Relaxed structures: InAlSb2

The crystal structure of InAlSb2 was changed from P3m1 to R3m or P-4m2. The composition was held, and the atoms and the lattice relaxed within each structure's symmetry.

InAlSb2 (P3m1), relaxed in BLYP (Quantum ESPRESSO):
{"group": "P3m1", "cell": {"a": 4.628, "c": 22.704}, "sites": [["Al", "1a", 0, 0, 0.9974], ["Al", "1c", "2/3", "1/3", 0.3305], ["Al", "1c", "2/3", "1/3", 0.8388], ["In", "1a", 0, 0, 0.4966], ["In", "1b", "1/3", "2/3", 0.1635], ["In", "1b", "1/3", "2/3", 0.6718], ["Sb", "1a", 0, 0, 0.3677], ["Sb", "1a", 0, 0, 0.8765], ["Sb", "1b", "1/3", "2/3", 0.0348], ["Sb", "1b", "1/3", "2/3", 0.5436], ["Sb", "1c", "2/3", "1/3", 0.2103], ["Sb", "1c", "2/3", "1/3", 0.7185]]}

InAlSb2 (P3m1), relaxed in r2SCAN (VASP):
{"group": "P3m1", "cell": {"a": 4.503, "c": 22.057}, "sites": [["Al", "1a", 0, 0, 0.9978], ["Al", "1c", "2/3", "1/3", 0.3311], ["Al", "1c", "2/3", "1/3", 0.8385], ["In", "1a", 0, 0, 0.497], ["In", "1b", "1/3", "2/3", 0.1636], ["In", "1b", "1/3", "2/3", 0.6713], ["Sb", "1a", 0, 0, 0.3683], ["Sb", "1a", 0, 0, 0.8762], ["Sb", "1b", "1/3", "2/3", 0.0351], ["Sb", "1b", "1/3", "2/3", 0.5434], ["Sb", "1c", "2/3", "1/3", 0.2101], ["Sb", "1c", "2/3", "1/3", 0.7176]]}

InAlSb2 (P3m1), relaxed in LDA (SIESTA):
{"group": "P3m1", "cell": {"a": 4.452, "c": 21.78}, "sites": [["Al", "1a", 0, 0, 0.9981], ["Al", "1c", "2/3", "1/3", 0.3315], ["Al", "1c", "2/3", "1/3", 0.8386], ["In", "1a", 0, 0, 0.4969], ["In", "1b", "1/3", "2/3", 0.1636], ["In", "1b", "1/3", "2/3", 0.671], ["Sb", "1a", 0, 0, 0.3683], ["Sb", "1a", 0, 0, 0.8761], ["Sb", "1b", "1/3", "2/3", 0.0352], ["Sb", "1b", "1/3", "2/3", 0.5432], ["Sb", "1c", "2/3", "1/3", 0.2102], ["Sb", "1c", "2/3", "1/3", 0.7173]]}

InAlSb2 (P-4m2), relaxed in BLYP (Quantum ESPRESSO):
{"group": "P-4m2", "cell": {"a": 4.623, "c": 6.553}, "sites": [["Al", "1a", 0, 0, 0], ["In", "1c", 0.5, 0.5, 0.5], ["Sb", "2g", 0, 0.5, 0.2318]]}
